Relaxed structures from a DFT study of interstitial Cu in GeSe (Pnma)

They can include metastable forms and reference structures, such as a clean host or a free molecule. Learned potentials proposed many of the starting structures, and made any amorphous part.

A periodic cell (CuGe24Se24, charge +1), relaxed in r2SCAN+rVV10:
49
Lattice="0 -3.7969 -9.0978 0 -11.3908 0 -10.9665 0 -4.5489" pbc="T T T"
Ge -9.685 -14.235 -13.112
Ge -9.728 -10.438 -13.111
Se -9.318 -8.513 -11.469
Se -9.267 -4.732 -11.47
Se -9.415 -12.334 -11.404
Ge -6.823 -8.503 -10.865
Ge -6.784 -4.682 -10.858
Ge -7.02 -12.284 -10.713
Ge -1.294 -12.359 -9.551
Ge -1.285 -8.542 -9.575
Ge -1.313 -4.787 -9.549
Se -7.138 -6.612 -9.196
Se -7.187 -2.803 -9.151
Se -3.798 -12.377 -9.059
Se -7.212 -10.384 -9.144
Se -3.783 -8.591 -9.068
Se -3.813 -4.804 -9.026
Ge -9.61 -6.578 -8.603
Ge -9.704 -10.455 -8.54
Ge -9.674 -2.838 -8.503
Ge -4.155 -10.477 -7.389
Ge -4.137 -6.726 -7.363
Ge -4.18 -2.895 -7.388
Se -9.264 -12.323 -6.854
Se -9.354 -8.508 -6.945
Se -9.175 -4.733 -6.878
Se -1.671 -10.481 -6.793
Se -1.638 -6.646 -6.795
Se -1.712 -2.882 -6.74
Ge -6.888 -8.487 -6.434
Ge -6.752 -12.313 -6.298
Ge -6.671 -4.674 -6.259
Ge -1.079 -8.558 -5.245
Ge -1.342 -12.365 -5.07
Ge -1.332 -4.765 -5.069
Se -7.2 -10.362 -4.68
Se -7.233 -6.639 -4.673
Se -7.081 -2.802 -4.589
Se -3.782 -12.371 -4.45
Se -3.61 -8.594 -4.358
Se -3.775 -4.823 -4.434
Ge -9.583 -2.821 -4.083
Cu -5.928 -8.46 -3.67
Ge -4.089 -2.905 -2.786
Ge -4.023 -10.512 -2.714
Ge -3.977 -6.684 -2.678
Se -1.605 -2.87 -2.175
Se -1.552 -10.481 -2.132
Se -1.507 -6.655 -2.145

A periodic cell (CuGe24Se24, charge +3), relaxed in r2SCAN+rVV10:
49
Lattice="0 -3.7969 -9.0978 0 -11.3908 0 -10.9665 0 -4.5489" pbc="T T T"
Se -9.466 -12.293 -11.47
Se -9.394 -8.503 -11.548
Se -9.319 -4.694 -11.537
Ge -6.906 -8.453 -10.879
Ge -6.865 -4.62 -10.918
Ge -7.149 -12.25 -10.687
Ge -1.366 -8.593 -9.569
Ge -1.37 -12.427 -9.501
Ge -1.377 -4.821 -9.509
Se -7.262 -10.354 -9.162
Se -7.199 -6.543 -9.248
Se -7.234 -2.774 -9.176
Se -3.854 -12.429 -9.059
Se -3.848 -8.636 -9.102
Se -3.873 -4.847 -9.054
Ge -9.651 -6.57 -8.572
Ge -9.742 -10.432 -8.474
Ge -9.723 -2.79 -8.451
Ge -4.204 -10.499 -7.402
Ge -4.226 -6.762 -7.396
Ge -4.282 -2.942 -7.415
Se -9.307 -8.473 -6.913
Se -9.199 -4.711 -6.879
Se -9.195 -12.28 -6.809
Se -1.705 -10.515 -6.839
Se -1.681 -6.642 -6.849
Se -1.805 -2.897 -6.743
Ge -6.83 -8.447 -6.384
Ge -6.647 -12.297 -6.222
Ge -6.683 -4.666 -6.238
Ge -0.756 -8.559 -5.459
Ge -1.336 -12.365 -5.107
Ge -1.282 -4.787 -5.129
Se -7.147 -10.292 -4.626
Se -7.187 -6.619 -4.619
Se -7.109 -2.797 -4.556
Se -3.584 -8.634 -4.476
Se -3.802 -12.396 -4.448
Se -3.762 -4.844 -4.447
Ge -9.639 -2.759 -4.172
Ge -9.654 -10.402 -4.081
Ge -9.709 -6.639 -4.12
Cu -5.779 -8.482 -3.461
Ge -4.042 -10.506 -2.793
Ge -3.995 -6.747 -2.84
Ge -4.097 -2.933 -2.78
Se -1.627 -10.512 -2.102
Se -1.63 -6.739 -2.103
Se -1.645 -2.9 -2.134

A periodic cell (CuGe24Se24, charge -1), relaxed in r2SCAN+rVV10:
49
Lattice="0 -3.7969 -9.0978 0 -11.3908 0 -10.9665 0 -4.5489" pbc="T T T"
Ge -9.682 -14.229 -13.067
Ge -9.698 -10.403 -13.076
Ge -9.633 -6.654 -13.079
Se -9.418 -8.534 -11.354
Se -9.422 -4.731 -11.379
Se -9.474 -12.279 -11.317
Ge -6.904 -4.725 -11.083
Ge -6.888 -8.433 -10.998
Ge -6.405 -12.219 -10.588
Ge -1.367 -12.358 -9.631
Ge -1.329 -8.576 -9.581
Se -7.198 -2.82 -9.32
Se -7.107 -6.575 -9.239
Se -7.028 -10.335 -9.086
Se -3.748 -4.818 -9.064
Se -3.867 -12.415 -9.003
Se -3.806 -8.597 -9.034
Ge -9.719 -2.821 -8.686
Ge -9.481 -10.444 -8.598
Ge -9.523 -6.596 -8.569
Ge -4.229 -6.694 -7.371
Ge -4.076 -2.99 -7.351
Ge -4.315 -10.492 -7.323
Se -9.267 -12.383 -6.964
Se -9.216 -4.613 -6.976
Se -9.23 -8.511 -6.899
Se -1.777 -10.484 -6.739
Se -1.718 -6.687 -6.73
Se -1.623 -2.894 -6.747
Ge -6.829 -12.844 -6.611
Ge -6.76 -4.015 -6.57
Ge -6.801 -8.443 -6.136
Ge -1.335 -12.349 -5.076
Ge -1.355 -8.589 -5.065
Ge -1.321 -4.802 -5.053
Se -7.21 -6.379 -4.654
Se -7.218 -10.53 -4.579
Se -3.807 -12.425 -4.502
Se -3.834 -8.603 -4.482
Se -3.799 -4.813 -4.479
Se -7.144 -2.787 -4.271
Cu -7.538 -8.417 -3.588
Ge -4.168 -10.54 -2.83
Ge -4.144 -6.703 -2.807
Ge -4.153 -2.931 -2.805
Se -1.677 -10.471 -2.211
Se -1.666 -6.682 -2.199
Se -1.645 -2.905 -2.193
Ge -1.278 -0.992 -0.546

A periodic cell (CuGe24Se24, atomic moments summing to 0.5 μB), relaxed in r2SCAN+rVV10:
49
Lattice="0 -3.7969 -9.0978 0 -11.3908 0 -10.9665 0 -4.5489" pbc="T T T"
Ge -9.686 -14.236 -13.112
Ge -9.756 -10.442 -13.12
Se -9.304 -8.522 -11.462
Se -9.271 -4.736 -11.461
Se -9.439 -12.331 -11.417
Ge -6.799 -8.514 -10.863
Ge -6.787 -4.701 -10.847
Ge -7.026 -12.296 -10.706
Ge -1.294 -12.359 -9.558
Ge -1.279 -8.536 -9.568
Ge -1.329 -4.782 -9.562
Se -7.141 -6.627 -9.193
Se -3.823 -12.368 -9.075
Se -7.195 -10.385 -9.128
Se -7.169 -2.82 -9.124
Se -3.779 -8.581 -9.05
Se -3.83 -4.807 -9.044
Ge -9.64 -6.604 -8.61
Ge -9.702 -10.443 -8.546
Ge -9.661 -2.846 -8.495
Ge -4.13 -10.474 -7.368
Ge -4.192 -2.883 -7.404
Ge -4.142 -6.712 -7.344
Se -9.27 -12.318 -6.859
Se -9.345 -8.504 -6.943
Se -9.185 -4.738 -6.867
Se -1.631 -10.467 -6.818
Se -1.624 -6.641 -6.779
Se -1.718 -2.886 -6.758
Ge -6.853 -8.496 -6.424
Ge -6.751 -12.312 -6.277
Ge -6.678 -4.694 -6.266
Ge -1.033 -8.529 -5.217
Ge -1.346 -12.35 -5.101
Ge -1.344 -4.756 -5.07
Se -7.195 -10.367 -4.659
Se -7.228 -6.644 -4.656
Se -7.074 -2.809 -4.578
Se -3.8 -12.363 -4.488
Se -3.587 -8.579 -4.376
Se -3.789 -4.825 -4.445
Ge -9.58 -2.84 -4.076
Cu -5.904 -8.456 -3.651
Ge -4.099 -2.892 -2.813
Ge -4.041 -10.489 -2.734
Ge -4.01 -6.687 -2.669
Se -1.562 -10.49 -2.156
Se -1.613 -2.873 -2.179
Se -1.511 -6.654 -2.138

A periodic cell (CuGe24Se24, charge +2, atomic moments summing to 0.7 μB), relaxed in r2SCAN+rVV10:
49
Lattice="0 -3.7969 -9.0978 0 -11.3908 0 -10.9665 0 -4.5489" pbc="T T T"
Se -9.457 -12.311 -11.46
Se -9.4 -8.507 -11.534
Se -9.317 -4.708 -11.527
Ge -6.911 -8.472 -10.865
Ge -6.856 -4.654 -10.897
Ge -7.119 -12.269 -10.699
Ge -1.36 -8.566 -9.576
Ge -1.361 -12.398 -9.526
Ge -1.373 -4.804 -9.526
Se -7.258 -10.373 -9.155
Se -7.204 -6.571 -9.223
Se -7.236 -2.79 -9.168
Se -3.85 -12.41 -9.058
Se -3.844 -8.617 -9.086
Se -3.868 -4.831 -9.04
Ge -9.661 -6.579 -8.569
Ge -9.743 -10.44 -8.496
Ge -9.728 -2.805 -8.472
Ge -4.173 -10.49 -7.389
Ge -4.179 -6.751 -7.368
Ge -4.237 -2.925 -7.395
Se -9.331 -8.492 -6.918
Se -9.218 -4.719 -6.874
Se -9.232 -12.294 -6.828
Se -1.675 -10.514 -6.834
Se -1.647 -6.641 -6.837
Se -1.762 -2.891 -6.744
Ge -6.853 -8.463 -6.39
Ge -6.703 -4.667 -6.251
Ge -6.693 -12.304 -6.248
Ge -0.791 -8.568 -5.425
Ge -1.341 -12.367 -5.096
Ge -1.3 -4.784 -5.107
Se -7.152 -10.32 -4.639
Se -7.195 -6.625 -4.626
Se -7.11 -2.803 -4.565
Se -3.804 -12.381 -4.47
Se -3.577 -8.613 -4.464
Se -3.772 -4.832 -4.465
Ge -9.636 -2.77 -4.162
Ge -9.66 -10.413 -4.077
Ge -9.714 -6.648 -4.103
Cu -5.801 -8.485 -3.512
Ge -4.046 -10.495 -2.788
Ge -4.006 -6.722 -2.804
Ge -4.114 -2.916 -2.805
Se -1.654 -2.881 -2.154
Se -1.618 -10.498 -2.121
Se -1.603 -6.699 -2.125

A periodic cell (CuGe24Se24, charge +1), relaxed in r2SCAN+rVV10:
49
Lattice="0 -3.7969 -9.0978 0 -11.3908 0 -10.9665 0 -4.5489" pbc="T T T"
Se -9.323 -4.755 -11.555
Se -9.27 -12.348 -11.483
Se -9.224 -8.522 -11.477
Ge -6.84 -4.654 -10.92
Ge -6.791 -12.309 -10.777
Ge -6.715 -8.545 -10.834
Ge -1.437 -12.404 -9.571
Ge -1.445 -8.585 -9.554
Ge -1.331 -4.787 -9.639
Se -7.076 -6.604 -9.256
Se -7.271 -2.836 -9.178
Se -7.199 -10.419 -9.137
Se -3.805 -4.808 -9.062
Se -3.91 -12.441 -9.011
Se -3.912 -8.62 -9.03
Ge -9.535 -6.649 -8.776
Ge -9.709 -10.462 -8.629
Ge -9.775 -2.837 -8.582
Ge -4.183 -6.703 -7.387
Ge -4.177 -10.539 -7.333
Ge -4.138 -2.966 -7.338
Se -9.257 -8.489 -7.003
Se -9.221 -4.794 -6.999
Se -9.361 -12.332 -6.917
Se -1.67 -10.494 -6.78
Se -1.695 -6.714 -6.787
Se -1.645 -2.916 -6.754
Ge -6.855 -12.294 -6.361
Ge -6.749 -8.53 -6.311
Ge -6.7 -4.675 -6.322
Cu -10.511 -6.624 -5.943
Ge -1.307 -12.386 -5.105
Ge -1.371 -8.581 -5.089
Ge -1.334 -4.834 -5.091
Se -7.175 -10.42 -4.663
Se -7.142 -2.811 -4.655
Se -3.849 -8.659 -4.561
Se -7.01 -6.621 -4.617
Se -3.77 -12.428 -4.507
Se -3.822 -4.806 -4.54
Ge -9.666 -10.441 -4.118
Ge -9.613 -2.875 -4.132
Ge -9.4 -6.636 -3.918
Ge -4.42 -6.749 -2.99
Ge -4.142 -10.544 -2.831
Ge -4.13 -2.937 -2.84
Se -1.675 -10.475 -2.211
Se -1.673 -2.925 -2.19
Se -1.842 -6.709 -2.138

A periodic cell (CuGe24Se24, charge +1), relaxed in r2SCAN+rVV10:
49
Lattice="0 -3.7969 -9.0978 0 -11.3908 0 -10.9665 0 -4.5489" pbc="T T T"
Se -9.242 -12.344 -11.464
Se -9.241 -8.528 -11.464
Se -9.117 -4.751 -11.514
Ge -6.767 -12.293 -10.834
Ge -6.789 -8.507 -10.813
Ge -6.586 -4.693 -10.71
Ge -1.286 -12.374 -9.56
Ge -1.289 -8.556 -9.533
Se -7.137 -10.42 -9.151
Se -7.124 -6.627 -9.128
Se -3.918 -4.804 -9.054
Se -7.089 -2.789 -9.111
Se -3.775 -12.386 -9.013
Se -3.761 -8.591 -8.997
Ge -9.601 -10.444 -8.575
Ge -9.61 -6.628 -8.571
Ge -9.572 -2.855 -8.58
Cu -0.365 -4.282 -7.826
Ge -4.29 -2.896 -7.396
Ge -4.093 -10.505 -7.317
Ge -4.138 -6.727 -7.312
Se -9.264 -12.334 -6.896
Se -9.282 -8.542 -6.899
Se -9.246 -4.734 -6.892
Se -1.601 -10.464 -6.729
Se -1.639 -6.603 -6.707
Se -1.789 -2.893 -6.588
Ge -6.771 -12.321 -6.331
Ge -6.785 -8.47 -6.34
Ge -6.763 -4.736 -6.287
Ge -1.228 -8.543 -5.076
Ge -1.27 -12.302 -4.996
Ge -1.398 -4.778 -4.901
Se -7.027 -10.403 -4.663
Se -7.121 -6.632 -4.612
Se -7.038 -2.832 -4.629
Se -3.768 -12.388 -4.5
Se -3.721 -8.562 -4.487
Se -3.852 -4.821 -4.391
Ge -9.47 -10.371 -4.112
Ge -9.5 -2.857 -4.09
Ge -9.589 -6.637 -4.03
Ge -4.183 -10.483 -2.884
Ge -4.19 -2.882 -2.796
Ge -4.104 -6.753 -2.725
Se -1.697 -10.444 -2.215
Se -1.678 -2.883 -2.172
Se -1.606 -6.67 -2.12
Ge -1.54 -0.948 -0.656

A periodic cell (CuGe24Se24, atomic moments summing to 0.6 μB), relaxed in r2SCAN+rVV10:
49
Lattice="0 -3.7969 -9.0978 0 -11.3908 0 -10.9665 0 -4.5489" pbc="T T T"
Se -9.338 -12.271 -11.525
Se -9.319 -8.466 -11.528
Se -9.292 -4.682 -11.486
Ge -6.813 -4.65 -10.872
Ge -6.894 -12.222 -10.841
Ge -6.974 -8.469 -10.738
Ge -1.341 -4.74 -9.645
Se -7.202 -6.547 -9.16
Se -7.159 -2.748 -9.185
Se -7.289 -10.368 -9.133
Se -3.71 -8.552 -9.141
Se -3.703 -12.406 -8.958
Se -3.81 -4.735 -9.048
Ge -9.692 -6.569 -8.561
Ge -9.637 -2.793 -8.602
Ge -9.783 -10.387 -8.519
Ge -4.078 -10.461 -7.388
Ge -4.126 -6.658 -7.414
Ge -4.093 -2.927 -7.245
Se -9.311 -12.297 -6.891
Se -9.333 -8.466 -6.883
Se -9.261 -4.661 -6.918
Se -1.608 -10.386 -6.838
Se -1.669 -6.603 -6.739
Se -1.612 -2.883 -6.718
Ge -6.811 -12.222 -6.321
Ge -6.82 -8.438 -6.324
Ge -6.741 -4.649 -6.27
Ge -1.27 -12.293 -5.138
Ge -1.337 -8.515 -5.109
Ge -1.43 -4.743 -4.972
Se -3.753 -12.263 -4.637
Se -7.148 -10.338 -4.632
Se -3.823 -8.565 -4.606
Se -7.146 -6.576 -4.63
Se -7.11 -2.739 -4.62
Se -3.912 -4.669 -4.518
Ge -9.629 -10.402 -4.079
Ge -9.623 -6.59 -4.129
Ge -9.596 -2.745 -4.115
Ge -4.113 -10.434 -2.901
Ge -4.131 -2.702 -2.921
Ge -4.146 -7.355 -2.405
Cu -4.754 -5.078 -2.251
Se -1.656 -2.795 -2.29
Se -1.638 -10.436 -2.218
Se -1.634 -6.728 -2.225
Ge -1.229 -4.737 -0.654
Ge -1.193 -8.555 -0.528

A periodic cell (CuGe24Se24, atomic moments summing to 0.6 μB), relaxed in r2SCAN+rVV10:
49
Lattice="0 -3.7969 -9.0978 0 -11.3908 0 -10.9665 0 -4.5489" pbc="T T T"
Ge -9.828 -14.153 -13.004
Se -9.175 -8.492 -11.457
Se -9.352 -4.708 -11.455
Se -9.164 -12.255 -11.437
Ge -6.648 -12.288 -10.85
Ge -6.872 -4.684 -10.868
Ge -6.661 -8.444 -10.842
Ge -1.344 -12.324 -9.654
Se -7.045 -10.36 -9.178
Se -7.086 -6.555 -9.162
Se -7.097 -2.802 -9.177
Se -3.771 -12.372 -9.019
Se -3.772 -8.522 -8.998
Ge -9.56 -10.37 -8.755
Se -3.411 -4.758 -8.82
Ge -9.594 -6.563 -8.673
Ge -9.609 -2.813 -8.683
Ge -4.083 -10.459 -7.356
Ge -3.943 -2.855 -7.25
Ge -4.039 -6.73 -7.169
Se -9.336 -12.28 -7.035
Se -9.344 -8.476 -7.016
Se -9.306 -4.678 -6.965
Se -1.608 -10.399 -6.754
Se -1.556 -6.651 -6.694
Se -1.471 -2.8 -6.679
Ge -6.886 -12.275 -6.409
Ge -6.897 -8.421 -6.423
Ge -6.832 -4.637 -6.344
Ge -1.322 -12.233 -5.035
Ge -1.363 -8.553 -4.989
Ge -1.296 -4.748 -4.989
Se -7.308 -10.357 -4.804
Se -3.824 -12.415 -4.711
Se -3.857 -8.43 -4.66
Se -7.151 -6.571 -4.682
Se -7.2 -2.733 -4.668
Se -3.786 -4.701 -4.523
Cu -5.057 -10.368 -4.073
Ge -9.592 -6.587 -4.028
Ge -9.649 -2.83 -4.039
Ge -4.216 -6.64 -2.937
Ge -4.072 -2.676 -2.78
Se -1.712 -10.471 -2.209
Se -1.747 -6.652 -2.223
Se -1.6 -2.824 -2.235
Ge -4.11 -11.298 -2.109
Ge -1.333 -4.745 -0.563
Ge -0.975 -0.934 -0.611

A periodic cell (CuGe24Se24, charge -1), relaxed in r2SCAN+rVV10:
49
Lattice="0 -3.7969 -9.0978 0 -11.3908 0 -10.9665 0 -4.5489" pbc="T T T"
Se -9.44 -12.246 -11.572
Se -9.371 -8.568 -11.502
Se -9.474 -4.733 -11.496
Ge -6.938 -12.278 -11.183
Ge -6.988 -4.709 -11.009
Ge -6.888 -8.503 -10.95
Ge -1.392 -12.484 -9.538
Ge -1.351 -8.656 -9.525
Se -7.382 -2.788 -9.449
Se -7.141 -10.458 -9.291
Se -7.147 -6.614 -9.257
Se -3.895 -12.502 -9.088
Se -3.87 -8.649 -9.084
Se -3.794 -4.865 -9.125
Ge -9.534 -10.435 -8.579
Ge -9.787 -2.871 -8.637
Ge -9.535 -6.651 -8.548
Ge -4.319 -10.592 -7.426
Ge -4.18 -6.701 -7.438
Ge -4.123 -3.078 -7.35
Se -9.195 -4.677 -6.953
Se -9.276 -12.39 -6.942
Se -9.157 -8.539 -6.876
Se -1.795 -10.549 -6.785
Se -1.715 -6.769 -6.78
Se -1.628 -2.976 -6.762
Ge -6.796 -3.782 -6.723
Ge -6.82 -12.578 -6.4
Ge -6.707 -8.576 -6.099
Cu -5.406 -5.418 -5.814
Ge -1.127 -4.889 -5.16
Ge -1.313 -12.42 -5.117
Ge -1.359 -8.678 -5.099
Se -3.773 -12.51 -4.505
Se -7.158 -10.464 -4.486
Se -7.002 -6.682 -4.476
Se -3.806 -8.673 -4.442
Se -7.155 -2.755 -4.364
Se -3.62 -4.938 -4.323
Ge -9.519 -6.572 -4.219
Ge -9.628 -10.396 -4.13
Ge -9.634 -2.856 -4.07
Ge -4.123 -10.623 -2.806
Ge -4.091 -2.982 -2.768
Ge -4.041 -6.853 -2.64
Se -1.632 -10.549 -2.201
Se -1.61 -2.981 -2.173
Se -1.572 -6.785 -2.121
Ge -1.273 -1.05 -0.541

A periodic cell (CuGe24Se24, charge -1), relaxed in r2SCAN+rVV10:
49
Lattice="0 -3.7969 -9.0978 0 -11.3908 0 -10.9665 0 -4.5489" pbc="T T T"
Se -9.279 -12.323 -11.475
Se -9.321 -8.516 -11.468
Se -9.207 -4.72 -11.485
Ge -6.692 -4.695 -10.865
Ge -6.851 -12.224 -10.764
Ge -6.875 -8.507 -10.825
Ge -1.449 -12.325 -9.669
Ge -1.166 -8.55 -9.578
Se -7.107 -6.586 -9.153
Se -7.096 -2.79 -9.181
Se -7.24 -10.373 -9.115
Se -3.82 -12.359 -8.964
Se -3.757 -4.827 -9.028
Se -3.618 -8.729 -8.804
Ge -9.595 -6.595 -8.606
Ge -9.598 -2.828 -8.619
Ge -9.726 -10.427 -8.528
Ge -4.01 -6.691 -7.293
Ge -3.976 -2.94 -7.277
Ge -4.023 -10.633 -6.996
Se -9.274 -12.339 -6.901
Se -9.339 -8.489 -6.89
Se -9.204 -4.714 -6.931
Se -1.536 -6.709 -6.754
Se -1.47 -2.834 -6.838
Se -1.506 -10.478 -6.67
Ge -6.843 -8.515 -6.369
Ge -6.774 -12.292 -6.294
Ge -6.702 -4.669 -6.283
Ge -1.287 -4.742 -5.139
Ge -1.329 -12.387 -5.035
Ge -1.4 -8.544 -4.953
Se -3.822 -12.445 -4.75
Se -3.75 -4.738 -4.81
Se -7.147 -6.612 -4.654
Se -7.152 -10.39 -4.649
Se -3.903 -8.661 -4.64
Se -7.118 -2.815 -4.603
Ge -9.635 -10.449 -4.061
Ge -9.604 -2.818 -4.071
Ge -9.665 -6.635 -4.028
Cu -5.334 -7.429 -3.155
Ge -4.211 -10.601 -3.081
Ge -4.092 -3.212 -2.76
Se -1.766 -10.475 -2.264
Ge -4.087 -5.703 -2.267
Se -1.7 -6.563 -2.198
Se -1.63 -2.928 -2.196
Ge -1.338 -0.948 -0.593

A periodic cell (CuGe24Se24, charge +1), relaxed in r2SCAN+rVV10:
49
Lattice="0 -3.7969 -9.0978 0 -11.3908 0 -10.9665 0 -4.5489" pbc="T T T"
Ge -9.738 -10.403 -13.092
Se -9.317 -8.472 -11.467
Se -9.234 -4.69 -11.49
Se -9.388 -12.308 -11.402
Ge -6.832 -8.479 -10.86
Ge -6.762 -4.66 -10.852
Ge -7.001 -12.23 -10.697
Ge -1.285 -8.521 -9.57
Ge -1.267 -12.344 -9.55
Ge -1.309 -4.776 -9.528
Se -7.144 -6.585 -9.198
Se -7.152 -2.766 -9.151
Se -3.77 -12.354 -9.056
Se -7.227 -10.341 -9.125
Se -3.776 -8.578 -9.061
Se -3.808 -4.785 -9.019
Ge -9.613 -6.542 -8.578
Ge -9.718 -10.424 -8.507
Ge -9.626 -2.803 -8.494
Ge -4.119 -10.466 -7.379
Ge -4.122 -6.709 -7.352
Ge -4.148 -2.866 -7.38
Se -9.352 -8.471 -6.921
Se -9.148 -4.696 -6.863
Se -9.223 -12.292 -6.835
Se -1.631 -10.464 -6.792
Se -1.62 -6.625 -6.793
Se -1.68 -2.867 -6.747
Ge -6.878 -8.441 -6.438
Ge -6.697 -12.266 -6.282
Ge -6.638 -4.635 -6.256
Ge -1.053 -8.533 -5.239
Ge -1.3 -12.355 -5.074
Ge -1.312 -4.746 -5.069
Se -7.113 -10.301 -4.661
Se -7.237 -6.594 -4.688
Se -7.036 -2.764 -4.576
Se -3.747 -12.359 -4.455
Se -3.575 -8.586 -4.374
Se -3.759 -4.806 -4.442
Ge -9.541 -2.778 -4.103
Ge -9.595 -10.396 -4.043
Cu -5.871 -8.287 -3.626
Ge -4.078 -2.885 -2.789
Ge -3.993 -10.492 -2.727
Ge -3.965 -6.663 -2.687
Se -1.598 -2.849 -2.164
Se -1.531 -10.471 -2.126
Se -1.497 -6.64 -2.143

A periodic cell (CuGe24Se24, charge -1), relaxed in r2SCAN+rVV10:
49
Lattice="0 -3.7969 -9.0978 0 -11.3908 0 -10.9665 0 -4.5489" pbc="T T T"
Se -9.362 -12.259 -11.534
Se -9.292 -8.459 -11.547
Se -9.24 -4.677 -11.495
Ge -6.735 -4.632 -10.877
Ge -6.93 -12.186 -10.839
Ge -6.92 -8.477 -10.77
Ge -1.406 -4.747 -9.673
Ge -1.173 -12.345 -9.577
Se -7.155 -6.541 -9.173
Se -7.153 -2.723 -9.191
Se -7.304 -10.353 -9.13
Se -3.775 -8.564 -9.115
Se -3.819 -4.696 -8.997
Se -3.636 -12.404 -8.815
Ge -9.654 -6.571 -8.602
Ge -9.63 -2.778 -8.607
Ge -9.799 -10.372 -8.532
Ge -4.081 -6.647 -7.384
Ge -4.032 -10.452 -7.274
Ge -4.013 -2.883 -7.076
Se -9.319 -12.281 -6.894
Se -9.325 -8.453 -6.906
Se -9.26 -4.66 -6.937
Se -1.547 -10.385 -6.839
Se -1.611 -6.594 -6.764
Se -1.519 -2.924 -6.705
Ge -6.805 -12.204 -6.322
Ge -6.801 -8.432 -6.332
Ge -6.747 -4.649 -6.31
Ge -1.313 -12.308 -5.112
Ge -1.389 -8.508 -5.109
Ge -1.424 -4.771 -4.956
Se -3.864 -8.543 -4.782
Se -3.763 -12.265 -4.723
Se -7.156 -6.564 -4.66
Se -7.155 -10.321 -4.632
Se -3.917 -4.724 -4.554
Se -7.098 -2.742 -4.636
Ge -9.634 -6.575 -4.15
Ge -9.636 -10.405 -4.082
Ge -9.585 -2.737 -4.12
Ge -4.19 -2.721 -3.045
Ge -4.135 -10.145 -2.766
Ge -4.197 -7.595 -2.36
Cu -4.745 -5.301 -2.309
Se -1.735 -2.811 -2.313
Se -1.677 -10.396 -2.196
Se -1.687 -6.781 -2.19
Ge -1.345 -4.753 -0.654

A periodic cell (CuGe24Se24, atomic moments summing to 0.6 μB), relaxed in r2SCAN+rVV10:
49
Lattice="0 -3.7969 -9.0978 0 -11.3908 0 -10.9665 0 -4.5489" pbc="T T T"
Ge -9.685 -10.411 -13.112
Se -9.31 -12.31 -11.464
Se -9.222 -4.714 -11.479
Se -9.32 -8.509 -11.447
Ge -6.727 -4.681 -10.865
Ge -6.86 -8.484 -10.828
Ge -6.917 -12.221 -10.737
Ge -1.389 -12.353 -9.633
Ge -1.245 -8.56 -9.559
Se -7.1 -6.576 -9.158
Se -7.095 -2.782 -9.176
Se -7.221 -10.365 -9.107
Se -3.807 -12.382 -9.031
Se -3.753 -4.817 -9.024
Se -3.723 -8.627 -8.875
Ge -9.581 -6.587 -8.606
Ge -9.6 -2.813 -8.588
Ge -9.719 -10.425 -8.527
Ge -4.028 -6.662 -7.268
Ge -4.016 -2.91 -7.34
Ge -4.07 -10.551 -7.202
Se -9.271 -12.327 -6.883
Se -9.339 -8.488 -6.899
Se -9.194 -4.704 -6.923
Se -1.521 -2.856 -6.812
Se -1.576 -10.495 -6.705
Se -1.552 -6.703 -6.745
Ge -6.86 -8.501 -6.356
Ge -6.772 -12.281 -6.283
Ge -6.706 -4.66 -6.28
Ge -1.282 -12.385 -5.051
Ge -1.198 -4.75 -5.131
Ge -1.371 -8.565 -4.99
Se -3.875 -8.746 -4.662
Se -7.173 -6.6 -4.655
Se -3.687 -4.743 -4.682
Se -3.76 -12.471 -4.563
Se -7.149 -10.381 -4.634
Se -7.102 -2.807 -4.59
Ge -9.623 -10.44 -4.062
Ge -9.59 -2.822 -4.056
Cu -5.434 -7.633 -3.255
Ge -4.154 -10.557 -2.948
Ge -4.068 -3.024 -2.844
Ge -4.077 -5.928 -2.46
Se -1.692 -10.476 -2.223
Se -1.689 -6.613 -2.183
Se -1.614 -2.913 -2.175
Ge -1.307 -0.958 -0.548

A periodic cell (CuGe24Se24, charge +2, atomic moments summing to 0.7 μB), relaxed in r2SCAN+rVV10:
49
Lattice="0 -3.7969 -9.0978 0 -11.3908 0 -10.9665 0 -4.5489" pbc="T T T"
Se -9.312 -12.285 -11.503
Se -9.356 -8.484 -11.505
Se -9.309 -4.692 -11.482
Ge -6.87 -12.214 -10.852
Ge -6.836 -4.67 -10.898
Ge -7.046 -8.478 -10.7
Se -3.591 -12.337 -9.174
Se -7.205 -6.552 -9.157
Se -7.127 -2.759 -9.22
Se -7.286 -10.384 -9.121
Se -3.641 -8.535 -9.136
Se -3.753 -4.783 -9.122
Ge -9.679 -6.572 -8.603
Ge -9.608 -2.796 -8.632
Ge -9.774 -10.427 -8.53
Ge -4.176 -10.485 -7.534
Ge -4.225 -6.651 -7.457
Ge -4.256 -2.873 -7.519
Se -9.248 -4.676 -6.952
Se -9.291 -12.322 -6.903
Se -9.333 -8.48 -6.91
Se -1.745 -10.401 -6.761
Se -1.793 -2.855 -6.766
Se -1.785 -6.632 -6.696
Ge -6.811 -12.247 -6.309
Ge -6.844 -8.462 -6.292
Ge -6.766 -4.652 -6.256
Ge -1.338 -12.328 -5.14
Ge -1.375 -8.52 -5.061
Ge -1.456 -4.715 -5.023
Se -7.164 -10.37 -4.624
Se -7.168 -6.573 -4.629
Se -7.133 -2.756 -4.614
Se -3.827 -12.308 -4.51
Se -3.854 -8.609 -4.377
Se -3.92 -4.713 -4.427
Ge -9.631 -10.409 -4.061
Ge -9.631 -6.611 -4.088
Ge -9.607 -2.759 -4.102
Ge -3.991 -2.708 -2.818
Ge -4.088 -10.544 -2.734
Ge -4.032 -7.094 -2.456
Se -1.553 -6.654 -2.285
Se -1.553 -2.796 -2.26
Se -1.569 -10.476 -2.228
Cu -4.8 -4.877 -2.153
Ge -0.991 -8.546 -0.638
Ge -1.119 -4.724 -0.64
Ge -1.22 -0.928 -0.508
